Cs4AgAu3O4 (Fmm2)

This crystal was built from CsAuO (I4/mmm) by replacing 25% of the Au by Ag in an ordered pattern.

Method
Structure relaxed by PBEsol in our DFT code. Also run on that structure: the hybrid HSE06@PBE (GPAW). Relaxed separately: the machine-learned potential SevenNet-l3i5.

Computing times, on virtual CPUs of a shared Intel Xeon (Granite Rapids) server
Method | k-points | One run
PBEsol (our DFT code) | 4×4×4 | 2.1 min on 1 CPU
r2SCAN+rVV10 (our DFT code) | 4×4×4 | 2.4 min on 1 CPU
HSE06@PBE (GPAW) | 3×3×3 | not given
SevenNet-l3i5 | n/a | under 1 s on 1 CPU
One run is the wall time to compute the 12-atom cell from scratch, at fixed geometry with those k-points, plus any analysis of its bands, orbitals and charges, which differs between methods.

Properties
Property | PBEsol | HSE06@PBE | SevenNet-l3i5
Band gap (eV) | 1.25 | 2.65 | n/a
Formation energy (eV/atom) | −0.839 | n/a | −0.836
Volume per atom (Å³) | 26.11 | n/a | 28.56
Bulk modulus (GPa) | 26 | n/a | 23
Harmonic-mean electron mass (m_e) | 0.316 | n/a | n/a
Shear modulus (GPa) | 10 | n/a | 8

In PBEsol the gap is direct; the valence edge is mainly O p and Au d; the conduction edge is mainly Cs s.

Stability
At 0 K, PBEsol finds no imaginary vibration at the zone centre. Its PBEsol energy of mixing from CsAuO and CsAgO in the I4/mmm structure is −4 meV/atom.

Structure
The crystal is orthorhombic (Fmm2). Its primitive cell in fractional coordinates:
a, b, c = 7.709, 7.709, 7.841 Å; α, β, γ = 98.98°, 98.98°, 133.04°
O 0.9991 0.285 0.2841
O 0.715 0.0009 0.7159
O 0.2817 0.9978 0.2795
O 0.0022 0.7183 0.7205
Cs 0.5027 0.8005 0.3032
Cs 0.1995 0.4973 0.6968
Cs 0.8021 0.5023 0.3044
Cs 0.4977 0.1979 0.6956
Ag 0.8548 0.1452 0
Au 0.8549 0.857 0.7119
Au 0.143 0.1451 0.2881
Au 0.1472 0.8528 0

Cs has 4 O at 2.93 to 3.08 Å.